Relaxed structures: Nb6Mo5Ru

Films of Nb6Mo5Ru with (001) faces were cut to different thicknesses. Each has the bulk's composition, and bare surfaces. Indices refer to the conventional cell of the ordered crystal (Immm). On the cubic axes of the simpler crystal in which Mo and Ru aren't told apart, (001) is of the type {110}. The in-plane lattice was held at the bulk's, and all atoms relaxed.

Nb6Mo5Ru (Immm), relaxed in PBEsol:
{"group": "Immm", "cell": {"a": 4.504, "b": 6.366, "c": 13.517}, "sites": [["Mo", "2b", 0, 0.5, 0.5], ["Mo", "4i", 0, 0, 0.1667], ["Mo", "4j", 0, 0.5, 0.1652], ["Nb", "4g", 0, 0.2495, 0], ["Nb", "8l", 0, 0.2501, 0.3336], ["Ru", "2c", 0, 0, 0.5]]}

Nb6Mo5Ru (Immm), relaxed in r2SCAN+D3(BJ)-ATM:
{"group": "Immm", "cell": {"a": 4.527, "b": 6.396, "c": 13.582}, "sites": [["Mo", "2b", 0, 0.5, 0.5], ["Mo", "4i", 0, 0, 0.1666], ["Mo", "4j", 0, 0.5, 0.1653], ["Nb", "4g", 0, 0.2497, 0], ["Nb", "8l", 0, 0.25, 0.3337], ["Ru", "2c", 0, 0, 0.5]]}

The (001) surface of Nb6Mo5Ru (Immm), 6.8 Å film, relaxed in r2SCAN:
12
Lattice="6.4142 0 0 0 4.5395 0 0 0 17.5071" pbc="T T F"
Nb 1.603 0 6.534
Nb 4.811 0 6.534
Mo 3.207 2.27 6.55
Mo 0 2.27 6.587
Ru 0 0 8.754
Mo 3.207 0 8.754
Nb 1.601 2.27 8.754
Nb 4.813 2.27 8.754
Mo 0 2.27 10.92
Nb 1.603 0 10.973
Nb 4.811 0 10.973
Mo 3.207 2.27 10.957

The (001) surface of Nb6Mo5Ru (Immm), 6.8 Å film, relaxed in PBEsol:
12
Lattice="6.3659 0 0 0 4.5044 0 0 0 17.5071" pbc="T T F"
Nb 1.592 0 6.549
Nb 4.773 0 6.549
Mo 0 2.252 6.609
Mo 3.183 2.252 6.57
Ru 0 0 8.754
Mo 3.183 0 8.754
Nb 1.59 2.252 8.754
Nb 4.776 2.252 8.754
Mo 0 2.252 10.898
Mo 3.183 2.252 10.937
Nb 1.592 0 10.958
Nb 4.773 0 10.958

The (001) surface of Nb6Mo5Ru (Immm), 6.8 Å film, relaxed in r2SCAN+D3(BJ)-ATM:
12
Lattice="6.3965 0 0 0 4.5269 0 0 0 17.5071" pbc="T T F"
Nb 1.599 0 6.535
Nb 4.798 0 6.535
Mo 3.198 2.263 6.549
Mo 0 2.263 6.587
Ru 0 0 8.754
Mo 3.198 0 8.754
Nb 1.597 2.263 8.754
Nb 4.8 2.263 8.754
Mo 0 2.263 10.92
Nb 1.599 0 10.972
Nb 4.798 0 10.972
Mo 3.198 2.263 10.958

The (001) surface of Nb6Mo5Ru (Immm), 13.5 Å film, relaxed in r2SCAN:
24
Lattice="6.4142 0 0 0 4.5395 0 0 0 24.2658" pbc="T T F"
Nb 1.601 0 6.537
Nb 4.813 0 6.537
Mo 0 2.27 6.548
Mo 3.207 2.27 6.534
Ru 0 0 8.706
Mo 3.207 0 8.721
Nb 1.604 2.27 8.728
Nb 4.81 2.27 8.728
Nb 1.606 0 11.007
Nb 4.808 0 11.007
Mo 0 2.27 10.982
Mo 3.207 2.27 10.996
Mo 0 0 13.27
Mo 3.207 0 13.283
Nb 1.601 2.27 13.259
Nb 4.814 2.27 13.259
Nb 1.603 0 15.538
Nb 4.811 0 15.538
Mo 0 2.27 15.545
Ru 3.207 2.27 15.559
Mo 0 0 17.732
Mo 3.207 0 17.717
Nb 1.606 2.27 17.729
Nb 4.808 2.27 17.729

The (001) surface of Nb6Mo5Ru (Immm), 13.5 Å film, relaxed in PBEsol:
24
Lattice="6.3659 0 0 0 4.5044 0 0 0 24.2658" pbc="T T F"
Nb 1.59 0 6.574
Nb 4.776 0 6.574
Mo 0 2.252 6.597
Mo 3.183 2.252 6.579
Ru 0 0 8.733
Mo 3.183 0 8.748
Nb 1.592 2.252 8.754
Nb 4.774 2.252 8.754
Nb 1.594 0 11.015
Nb 4.772 0 11.015
Mo 0 2.252 10.991
Mo 3.183 2.252 11.004
Mo 0 0 13.261
Mo 3.183 0 13.275
Nb 1.589 2.252 13.251
Nb 4.777 2.252 13.251
Nb 1.591 0 15.512
Nb 4.775 0 15.512
Mo 0 2.252 15.518
Ru 3.183 2.252 15.533
Mo 0 0 17.687
Mo 3.183 0 17.669
Nb 1.593 2.252 17.691
Nb 4.773 2.252 17.691

The (001) surface of Nb6Mo5Ru (Immm), 13.5 Å film, relaxed in r2SCAN+D3(BJ)-ATM:
24
Lattice="6.3965 0 0 0 4.5269 0 0 0 24.2658" pbc="T T F"
Nb 1.597 0 6.545
Nb 4.8 0 6.545
Mo 3.198 2.263 6.543
Mo 0 2.263 6.559
Ru 0 0 8.716
Mo 3.198 0 8.73
Nb 1.6 2.263 8.738
Nb 4.797 2.263 8.738
Nb 1.602 0 11.01
Nb 4.794 0 11.01
Mo 0 2.263 10.984
Mo 3.198 2.263 10.999
Mo 0 0 13.267
Mo 3.198 0 13.281
Nb 1.596 2.263 13.256
Nb 4.8 2.263 13.256
Nb 1.598 0 15.528
Nb 4.798 0 15.528
Mo 0 2.263 15.536
Ru 3.198 2.263 15.55
Mo 0 0 17.723
Mo 3.198 0 17.707
Nb 1.602 2.263 17.72
Nb 4.795 2.263 17.72

The (001) surface of Nb6Mo5Ru (Immm), 20.3 Å film, relaxed in r2SCAN:
36
Lattice="6.4142 0 0 0 4.5395 0 0 0 31.0245" pbc="T T F"
Nb 1.599 0 6.512
Nb 4.815 0 6.512
Mo 0 2.27 6.52
Mo 3.207 2.27 6.503
Ru 0 0 8.678
Mo 3.207 0 8.696
Nb 1.604 2.27 8.706
Nb 4.81 2.27 8.706
Mo 0 2.27 10.947
Nb 1.606 0 10.982
Nb 4.808 0 10.982
Mo 3.207 2.27 10.966
Mo 0 0 13.243
Nb 1.603 2.27 13.248
Nb 4.811 2.27 13.248
Mo 3.207 0 13.257
Nb 1.602 0 15.512
Nb 4.813 0 15.512
Mo 0 2.27 15.512
Ru 3.207 2.27 15.512
Mo 0 0 17.781
Mo 3.207 0 17.768
Nb 1.603 2.27 17.777
Nb 4.811 2.27 17.777
Nb 1.606 0 20.043
Nb 4.808 0 20.043
Mo 0 2.27 20.078
Mo 3.207 2.27 20.059
Ru 0 0 22.347
Mo 3.207 0 22.329
Nb 1.604 2.27 22.319
Nb 4.81 2.27 22.319
Nb 1.599 0 24.513
Nb 4.815 0 24.513
Mo 0 2.27 24.504
Mo 3.207 2.27 24.521

The (001) surface of Nb6Mo5Ru (Immm), 20.3 Å film, relaxed in PBEsol:
36
Lattice="6.3659 0 0 0 4.5044 0 0 0 31.0245" pbc="T T F"
Nb 1.588 0 6.575
Nb 4.778 0 6.575
Mo 0 2.252 6.594
Mo 3.183 2.252 6.572
Ru 0 0 8.729
Mo 3.183 0 8.747
Nb 1.593 2.252 8.756
Nb 4.773 2.252 8.756
Nb 1.594 0 11.014
Nb 4.772 0 11.014
Mo 0 2.252 10.98
Mo 3.183 2.252 11
Mo 0 0 13.258
Mo 3.183 0 13.275
Nb 1.591 2.252 13.263
Nb 4.775 2.252 13.263
Nb 1.589 0 15.512
Nb 4.777 0 15.512
Mo 0 2.252 15.512
Ru 3.183 2.252 15.512
Mo 3.183 0 17.749
Mo 0 0 17.766
Nb 1.591 2.252 17.762
Nb 4.775 2.252 17.762
Nb 1.594 0 20.011
Nb 4.772 0 20.011
Mo 0 2.252 20.045
Mo 3.183 2.252 20.025
Ru 0 0 22.296
Mo 3.183 0 22.277
Nb 1.593 2.252 22.269
Nb 4.773 2.252 22.269
Nb 1.588 0 24.45
Nb 4.778 0 24.45
Mo 0 2.252 24.431
Mo 3.183 2.252 24.452

The (001) surface of Nb6Mo5Ru (Immm), 20.3 Å film, relaxed in r2SCAN+D3(BJ)-ATM:
36
Lattice="6.3965 0 0 0 4.5269 0 0 0 31.0245" pbc="T T F"
Nb 1.595 0 6.53
Nb 4.802 0 6.53
Mo 0 2.263 6.54
Mo 3.198 2.263 6.521
Ru 0 0 8.697
Mo 3.198 0 8.714
Nb 1.6 2.263 8.725
Nb 4.796 2.263 8.725
Nb 1.602 0 10.994
Nb 4.795 0 10.994
Mo 0 2.263 10.959
Mo 3.198 2.263 10.979
Mo 0 0 13.249
Mo 3.198 0 13.264
Nb 1.599 2.263 13.253
Nb 4.798 2.263 13.253
Nb 1.597 0 15.512
Nb 4.799 0 15.512
Mo 0 2.263 15.512
Ru 3.198 2.263 15.512
Mo 0 0 17.776
Mo 3.198 0 17.761
Nb 1.599 2.263 17.771
Nb 4.798 2.263 17.771
Nb 1.602 0 20.031
Nb 4.795 0 20.031
Mo 3.198 2.263 20.046
Mo 0 2.263 20.066
Ru 0 0 22.327
Mo 3.198 0 22.31
Nb 1.6 2.263 22.3
Nb 4.796 2.263 22.3
Nb 1.595 0 24.495
Nb 4.802 0 24.495
Mo 0 2.263 24.485
Mo 3.198 2.263 24.503
